Relaxed structures: CoNiCu

Hydrostatic pressure was applied to CoNiCu. The atoms and the lattice relaxed at each pressure.

CoNiCu (P3m1), spin-polarized, relaxed in rMS-RPBEl (VASP):
{"group": "P3m1", "cell": {"a": 2.481, "c": 6.192}, "sites": [["Co", "1a", 0, 0, 0.9989], ["Cu", "1c", "2/3", "1/3", 0.6587], ["Ni", "1b", "1/3", "2/3", 0.323]]}

CoNiCu (P3m1), spin-polarized, relaxed in rSCAN (GPAW):
{"group": "P3m1", "cell": {"a": 2.475, "c": 6.188}, "sites": [["Co", "1a", 0, 0, 0], ["Cu", "1c", "2/3", "1/3", 0.6587], ["Ni", "1b", "1/3", "2/3", 0.322]]}

CoNiCu (P3m1), at 4 GPa, spin-polarized, relaxed in PBEsol (VASP):
{"group": "P3m1", "cell": {"a": 2.448, "c": 6.061}, "sites": [["Co", "1a", 0, 0, 0.9996], ["Cu", "1c", "2/3", "1/3", 0.6597], ["Ni", "1b", "1/3", "2/3", 0.3212]]}

CoNiCu (P3m1), at 4 GPa, spin-polarized, relaxed in LDA (GPAW):
{"group": "P3m1", "cell": {"a": 2.425, "c": 5.996}, "sites": [["Co", "1a", 0, 0, 0.9996], ["Cu", "1c", "2/3", "1/3", 0.6595], ["Ni", "1b", "1/3", "2/3", 0.3215]]}

CoNiCu (P3m1), at 4 GPa, spin-polarized, relaxed in rMS-RPBEl (VASP):
{"group": "P3m1", "cell": {"a": 2.464, "c": 6.142}, "sites": [["Co", "1a", 0, 0, 0.9984], ["Cu", "1c", "2/3", "1/3", 0.6593], ["Ni", "1b", "1/3", "2/3", 0.3228]]}

CoNiCu (P3m1), at 4 GPa, spin-polarized, relaxed in rSCAN (GPAW):
{"group": "P3m1", "cell": {"a": 2.46, "c": 6.141}, "sites": [["Co", "1a", 0, 0, 0.9997], ["Cu", "1c", "2/3", "1/3", 0.6587], ["Ni", "1b", "1/3", "2/3", 0.3222]]}

CoNiCu (P3m1), at 8 GPa, spin-polarized, relaxed in PBEsol (VASP):
{"group": "P3m1", "cell": {"a": 2.434, "c": 6.024}, "sites": [["Co", "1a", 0, 0, 0.9993], ["Cu", "1c", "2/3", "1/3", 0.6598], ["Ni", "1b", "1/3", "2/3", 0.3215]]}

CoNiCu (P3m1), at 8 GPa, spin-polarized, relaxed in LDA (GPAW):
{"group": "P3m1", "cell": {"a": 2.413, "c": 5.964}, "sites": [["Co", "1a", 0, 0, 0.9993], ["Cu", "1c", "2/3", "1/3", 0.6595], ["Ni", "1b", "1/3", "2/3", 0.3218]]}

CoNiCu (P3m1), at 8 GPa, spin-polarized, relaxed in rMS-RPBEl (VASP):
{"group": "P3m1", "cell": {"a": 2.449, "c": 6.1}, "sites": [["Co", "1a", 0, 0, 0.9982], ["Cu", "1c", "2/3", "1/3", 0.6596], ["Ni", "1b", "1/3", "2/3", 0.3229]]}

CoNiCu (P3m1), at 8 GPa, spin-polarized, relaxed in rSCAN (GPAW):
{"group": "P3m1", "cell": {"a": 2.446, "c": 6.098}, "sites": [["Co", "1a", 0, 0, 0.9994], ["Cu", "1c", "2/3", "1/3", 0.6588], ["Ni", "1b", "1/3", "2/3", 0.3224]]}

CoNiCu (P3m1), at 12 GPa, spin-polarized, relaxed in PBEsol (VASP):
{"group": "P3m1", "cell": {"a": 2.422, "c": 5.991}, "sites": [["Co", "1a", 0, 0, 0.9991], ["Cu", "1c", "2/3", "1/3", 0.6598], ["Ni", "1b", "1/3", "2/3", 0.3218]]}

CoNiCu (P3m1), at 12 GPa, spin-polarized, relaxed in LDA (GPAW):
{"group": "P3m1", "cell": {"a": 2.401, "c": 5.934}, "sites": [["Co", "1a", 0, 0, 0.999], ["Cu", "1c", "2/3", "1/3", 0.6596], ["Ni", "1b", "1/3", "2/3", 0.322]]}

CoNiCu (P3m1), at 12 GPa, spin-polarized, relaxed in rMS-RPBEl (VASP):
{"group": "P3m1", "cell": {"a": 2.435, "c": 6.061}, "sites": [["Co", "1a", 0, 0, 0.998], ["Cu", "1c", "2/3", "1/3", 0.6596], ["Ni", "1b", "1/3", "2/3", 0.323]]}

CoNiCu (P3m1), at 12 GPa, spin-polarized, relaxed in rSCAN (GPAW):
{"group": "P3m1", "cell": {"a": 2.433, "c": 6.059}, "sites": [["Co", "1a", 0, 0, 0.9992], ["Cu", "1c", "2/3", "1/3", 0.6588], ["Ni", "1b", "1/3", "2/3", 0.3226]]}
